Monoclinic MnC2N2SeS from first principles

This crystal was modelled from NiC2N2S2 (C2/m) by replacing 50% of the S by Se in an ordered pattern, then replacing Ni by Mn.

r2SCAN+rVV10: meta-GGA DFT (our DFT code), gave the structure
G0W0@HSE06: many-body GW (VASP), at the r2SCAN+rVV10 geometry

Computing times, on virtual CPUs of a shared AMD EPYC server
Method | k-points | One run
r2SCAN+rVV10 (our DFT code) | 11×11×6 | 2.7 min on 2 CPUs
r2SCAN (our DFT code) | 11×11×6 | 1.9 min on 2 CPUs
HSE06 (our DFT code) | 6×6×4 | 76 s on 4 CPUs
G0W0@HSE06 (VASP) | 4×4×2 | not given
evGW@r2SCAN (VASP) | 4×4×2 | not given
G0W0+BSE (VASP) | 8×8×5 | not given
PBEsol+DMFT (w2dynamics) | 10×10×6 | not given
One run is the wall time to compute the 7-atom cell from scratch, at fixed geometry with those k-points, plus any analysis of its bands, orbitals and charges, which differs between methods. The time of a method with +BSE in its name includes its semilocal bands and screening, but not the run whose gap it borrows. DMFT's k-points and times are for primitive cells, which can have fewer atoms, and one run covers its bands and all the iterations of its loop.

The G0W0@HSE06 gap is rough, as its basis and k-mesh aren't fully converged. The formation energy's elemental references include diamond-cubic C, antiferromagnetic fcc Mn and the S8 molecule. Bulk MnC2N2SeS was computed with parallel spins. At its relaxed geometry under rVV10, the lower of two antiparallel starts ends about 60 meV per magnetic atom lower, so the moment, gap and stability given are not the ground state's.

The crystal is monoclinic (Cm). Its primitive cell in POSCAR format:
MnC2N2SeS
1.0
-1.9691 -5.3888 -0.0648
1.9691 -5.3888 -0.0648
0 1.1292 6.0809
C N Se S Mn
2 2 1 1 1
Direct
0.2435 0.2435 0.7829
0.7521 0.7521 0.2164
0.1464 0.1464 0.8396
0.8521 0.8521 0.1694
0.3938 0.3938 0.7026
0.6125 0.6125 0.2825
0.9997 0.9997 0.0067

Band gap (eV): r2SCAN+rVV10 gives 1.69, G0W0@HSE06 gives 4.48
Formation energy (eV/atom): r2SCAN+rVV10 gives −0.060
Spin moment per atom (μB): r2SCAN+rVV10 gives 0.71
Volume per atom (Å³): r2SCAN+rVV10 gives 18.39

evGW@r2SCAN tends to overestimate gaps. The self-consistent evGW@r2SCAN in the program VASP gives a band gap of 5.06 eV. Local-orbital LDA in the program CP2K disagrees on the formation energy, giving 0.124 eV/atom. VdW-DF2 in the program VASP disagrees on the volume per atom, giving 20.15 Å³. Dynamical mean-field theory (PBEsol+DMFT in w2dynamics; U = 6.8 eV and J = 0.76 eV on Mn d; a static U of 6 eV on N p and 3 eV on S p and 3 eV on Se p) describes the paramagnet at 600 K. Such results depend on U and J, and a gap is typically 0.6 eV off. The paramagnet is an insulator, whose states are 39% Mn d just below the gap and 41% just above. It has a gap of about 3.1 eV and unscreened d moments of up to 4.8 μB. Excitons were added by the Bethe-Salpeter equation (G0W0+BSE, in VASP), on r2SCAN bands moved rigidly to the gap of G0W0@HSE06. In tests, such excitons' binding energies lay 10 to 90% above those of published calculations. The ions are held still. In a polar crystal their screening weakens the real binding, at times severalfold if it is well under 1 eV. In a magnet the binding energy is rough, and excitons that flip a spin are left out. The equation's k-mesh and limited bands can put its refractive index 5% off, or 10% near the absorption edge. Too narrow a borrowed gap puts the excitons too low by as much, and an index too high. In G0W0+BSE, the lowest direct exciton's binding energy is 0.74 eV, the lowest bright exciton's energy is 4.89 eV and the mean refractive index at 589 nm is 1.98. The binding energy counts from the smallest direct gap, and that exciton is dark or weak.

At 0 K, r2SCAN+rVV10 finds no imaginary vibration at the zone centre.